Relaxed structures: Ta3W2Ru

In Ta3W2Ru, one W atom in 8 was replaced by Mn or Fe. All runs used one cell of 24 atoms, in which the atoms and the lattice relaxed.

Ta3W2Ru (P4/mmm), relaxed in HSE06:
{"group": "P4/mmm", "cell": {"a": 3.192, "c": 9.665}, "sites": [["Ru", "1d", 0.5, 0.5, 0.5], ["Ta", "1a", 0, 0, 0], ["Ta", "2g", 0, 0, 0.3344], ["W", "2h", 0.5, 0.5, 0.1693]]}

Mn substituting for W in Ta3W2Ru (P4/mmm), 1 in 8, relaxed in r2SCAN:
{"group": "I4mm", "cell": {"a": 6.372, "c": 19.235}, "sites": [["Mn", "2a", 0, 0, 0.3362], ["Ru", "2a", 0, 0, 0.4985], ["Ru", "2a", 0, 0, 0.9994], ["Ru", "4b", 0, 0.5, 0.4996], ["Ta", "8c", 0.2469, 0.2469, 0.416], ["Ta", "8c", 0.2479, 0.2479, 0.251], ["Ta", "8c", 0.2497, 0.2497, 0.0829], ["W", "2a", 0, 0, 0.166], ["W", "2a", 0, 0, 0.6653], ["W", "2a", 0, 0, 0.8345], ["W", "4b", 0, 0.5, 0.1659], ["W", "4b", 0, 0.5, 0.3349]]}

Mn substituting for W in Ta3W2Ru (P4/mmm), 1 in 8, relaxed in PBEsol:
{"group": "I4mm", "cell": {"a": 6.342, "c": 19.099}, "sites": [["Mn", "2a", 0, 0, 0.3361], ["Ru", "2a", 0, 0, 0.4986], ["Ru", "2a", 0, 0, 0.9995], ["Ru", "4b", 0, 0.5, 0.4995], ["Ta", "8c", 0.2469, 0.2469, 0.4161], ["Ta", "8c", 0.248, 0.248, 0.2509], ["Ta", "8c", 0.2497, 0.2497, 0.0828], ["W", "2a", 0, 0, 0.1661], ["W", "2a", 0, 0, 0.6655], ["W", "2a", 0, 0, 0.8346], ["W", "4b", 0, 0.5, 0.1659], ["W", "4b", 0, 0.5, 0.3348]]}

Mn substituting for W in Ta3W2Ru (P4/mmm), 1 in 8, relaxed in HSE06:
{"group": "I4mm", "cell": {"a": 6.359, "c": 19.254}, "sites": [["Mn", "2a", 0, 0, 0.3364], ["Ru", "2a", 0, 0, 0.4984], ["Ru", "2a", 0, 0, 0.9992], ["Ru", "4b", 0, 0.5, 0.4997], ["Ta", "8c", 0.2467, 0.2467, 0.4158], ["Ta", "8c", 0.2475, 0.2475, 0.2511], ["Ta", "8c", 0.2497, 0.2497, 0.0829], ["W", "2a", 0, 0, 0.1657], ["W", "2a", 0, 0, 0.6651], ["W", "2a", 0, 0, 0.8344], ["W", "4b", 0, 0.5, 0.166], ["W", "4b", 0, 0.5, 0.3352]]}

Fe substituting for W in Ta3W2Ru (P4/mmm), 1 in 8, spin-polarized, relaxed in r2SCAN:
{"group": "I4mm", "cell": {"a": 6.374, "c": 19.257}, "sites": [["Fe", "2a", 0, 0, 0.3346], ["Ru", "2a", 0, 0, 0.4985], ["Ru", "2a", 0, 0, 0.9996], ["Ru", "4b", 0, 0.5, 0.4998], ["Ta", "8c", 0.248, 0.248, 0.4163], ["Ta", "8c", 0.2489, 0.2489, 0.2506], ["Ta", "8c", 0.2497, 0.2497, 0.0831], ["W", "2a", 0, 0, 0.1659], ["W", "2a", 0, 0, 0.665], ["W", "2a", 0, 0, 0.8347], ["W", "4b", 0, 0.5, 0.166], ["W", "4b", 0, 0.5, 0.335]]}

Fe substituting for W in Ta3W2Ru (P4/mmm), 1 in 8, spin-polarized, relaxed in PBEsol:
{"group": "I4mm", "cell": {"a": 6.34, "c": 19.095}, "sites": [["Fe", "2a", 0, 0, 0.3362], ["Ru", "2a", 0, 0, 0.498], ["Ru", "2a", 0, 0, 0.9996], ["Ru", "4b", 0, 0.5, 0.4995], ["Ta", "8c", 0.2477, 0.2477, 0.4161], ["Ta", "8c", 0.2487, 0.2487, 0.2507], ["Ta", "8c", 0.2496, 0.2496, 0.083], ["W", "2a", 0, 0, 0.1664], ["W", "2a", 0, 0, 0.6652], ["W", "2a", 0, 0, 0.8347], ["W", "4b", 0, 0.5, 0.1659], ["W", "4b", 0, 0.5, 0.3349]]}

Fe substituting for W in Ta3W2Ru (P4/mmm), 1 in 8, spin-polarized, relaxed in HSE06 (doubtful):
{"group": "I4mm", "cell": {"a": 6.362, "c": 19.32}, "sites": [["Fe", "2a", 0, 0, 0.3331], ["Ru", "2a", 0, 0, 0.4991], ["Ru", "2a", 0, 0, 0.9997], ["Ru", "4b", 0, 0.5, 0.0001], ["Ta", "8c", 0.2489, 0.2489, 0.4168], ["Ta", "8c", 0.2499, 0.2499, 0.2502], ["Ta", "8c", 0.2499, 0.2499, 0.0831], ["W", "2a", 0, 0, 0.1659], ["W", "2a", 0, 0, 0.6648], ["W", "2a", 0, 0, 0.8349], ["W", "4b", 0, 0.5, 0.1658], ["W", "4b", 0, 0.5, 0.3352]]}
